Relaxed structures: ScAuZnIn

Films of ScAuZnIn with (110) faces were cut to different thicknesses. Each has the bulk's composition, and bare surfaces. The in-plane lattice was held at the bulk's, and all atoms relaxed.

The (110) surface of ScAuZnIn (F-43m), 4.7 Å film, relaxed in r2SCAN:
8
Lattice="6.6664 0 0 0 4.7139 0 0 0 15.3397" pbc="T T F"
Zn 1.876 0 6.103
In 0.061 2.357 6.277
Au 4.728 0 6.381
Sc 3.335 2.357 6.997
Sc 0.001 0 8.343
Au 1.395 2.357 8.958
In 3.394 0 9.063
Zn 5.21 2.357 9.237

The (110) surface of ScAuZnIn (F-43m), 4.7 Å film, relaxed in PBEsol:
8
Lattice="6.6185 0 0 0 4.68 0 0 0 15.3397" pbc="T T F"
Zn 1.866 0 6.131
In 0.028 2.34 6.306
Au 4.712 0 6.403
Sc 3.322 2.34 6.994
Sc 0.012 0 8.346
Au 1.403 2.34 8.937
In 3.337 0 9.034
Zn 5.176 2.34 9.208

The (110) surface of ScAuZnIn (F-43m), 7.0 Å film, relaxed in r2SCAN:
12
Lattice="6.6664 0 0 0 4.7139 0 0 0 17.6795" pbc="T T F"
Zn 1.601 0 6.111
In 0.06 2.357 6.269
Au 4.979 0 6.655
Sc 3.324 2.357 6.659
Sc 0.077 0 8.84
In 3.216 0 8.84
Au 1.555 2.357 8.84
Zn 5.223 2.357 8.84
Au 4.979 0 11.024
Sc 3.324 2.357 11.021
In 0.06 2.357 11.411
Zn 1.601 0 11.568

The (110) surface of ScAuZnIn (F-43m), 7.0 Å film, relaxed in PBEsol:
12
Lattice="6.6185 0 0 0 4.68 0 0 0 17.6795" pbc="T T F"
Zn 1.612 0 6.172
In 0.049 2.34 6.295
Au 4.938 0 6.658
Sc 3.31 2.34 6.671
Sc 0.062 0 8.84
In 3.19 0 8.84
Au 1.543 2.34 8.84
Zn 5.17 2.34 8.84
Au 4.938 0 11.022
Sc 3.31 2.34 11.009
In 0.049 2.34 11.384
Zn 1.612 0 11.508

The (110) surface of ScAuZnIn (F-43m), 9.4 Å film, relaxed in r2SCAN:
16
Lattice="6.6664 0 0 0 4.7139 0 0 0 20.0192" pbc="T T F"
Zn 1.64 0 6.067
In 0.073 2.357 6.281
Sc 3.281 2.357 6.538
Au 4.955 0 6.656
Zn 5.102 2.357 8.685
Au 1.626 2.357 8.823
Sc 0.061 0 8.871
In 3.261 0 8.868
Sc 3.394 2.357 11.148
Au 4.959 0 11.196
In 6.594 2.357 11.152
Zn 1.769 0 11.334
Au 1.621 2.357 13.363
Sc 6.614 0 13.481
In 3.406 0 13.738
Zn 4.973 2.357 13.952

The (110) surface of ScAuZnIn (F-43m), 9.4 Å film, relaxed in PBEsol:
16
Lattice="6.6185 0 0 0 4.68 0 0 0 20.0192" pbc="T T F"
Zn 1.647 0 6.155
In 0.064 2.34 6.312
Sc 3.272 2.34 6.566
Au 4.914 0 6.668
Zn 5.058 2.34 8.704
Au 1.613 2.34 8.829
Sc 0.053 0 8.878
In 3.235 0 8.877
Sc 3.362 2.34 11.141
In 6.545 2.34 11.142
Au 4.922 0 11.19
Zn 1.749 0 11.315
Au 1.605 2.34 13.351
Sc 6.581 0 13.453
In 3.373 0 13.707
Zn 4.957 2.34 13.864

The (110) surface of ScAuZnIn (F-43m), 11.7 Å film, relaxed in r2SCAN:
20
Lattice="6.6664 0 0 0 4.7139 0 0 0 22.3589" pbc="T T F"
Zn 1.671 0 6.034
In 0.064 2.357 6.286
Au 4.891 0 6.599
Sc 3.286 2.357 6.568
Sc 0.048 0 8.746
Zn 5.089 2.357 8.743
Au 1.625 2.357 8.828
In 3.293 0 8.894
Zn 1.615 0 11.179
Au 5.074 0 11.179
In 0.003 2.357 11.179
Sc 3.372 2.357 11.179
In 3.293 0 13.465
Au 1.625 2.357 13.531
Sc 0.048 0 13.613
Zn 5.089 2.357 13.616
Au 4.891 0 15.76
Sc 3.286 2.357 15.791
In 0.064 2.357 16.072
Zn 1.671 0 16.325

The (110) surface of ScAuZnIn (F-43m), 11.7 Å film, relaxed in PBEsol:
20
Lattice="6.6185 0 0 0 4.68 0 0 0 22.3589" pbc="T T F"
Zn 1.678 0 6.118
In 0.057 2.34 6.326
Au 4.863 0 6.623
Sc 3.274 2.34 6.606
Sc 0.041 0 8.771
Au 1.611 2.34 8.848
Zn 5.049 2.34 8.766
In 3.264 0 8.905
Zn 1.602 0 11.179
Au 5.024 0 11.179
Sc 3.342 2.34 11.179
In 6.613 2.34 11.179
In 3.264 0 13.454
Au 1.611 2.34 13.511
Sc 0.041 0 13.588
Zn 5.049 2.34 13.593
Au 4.863 0 15.736
Sc 3.274 2.34 15.753
In 0.057 2.34 16.033
Zn 1.678 0 16.241
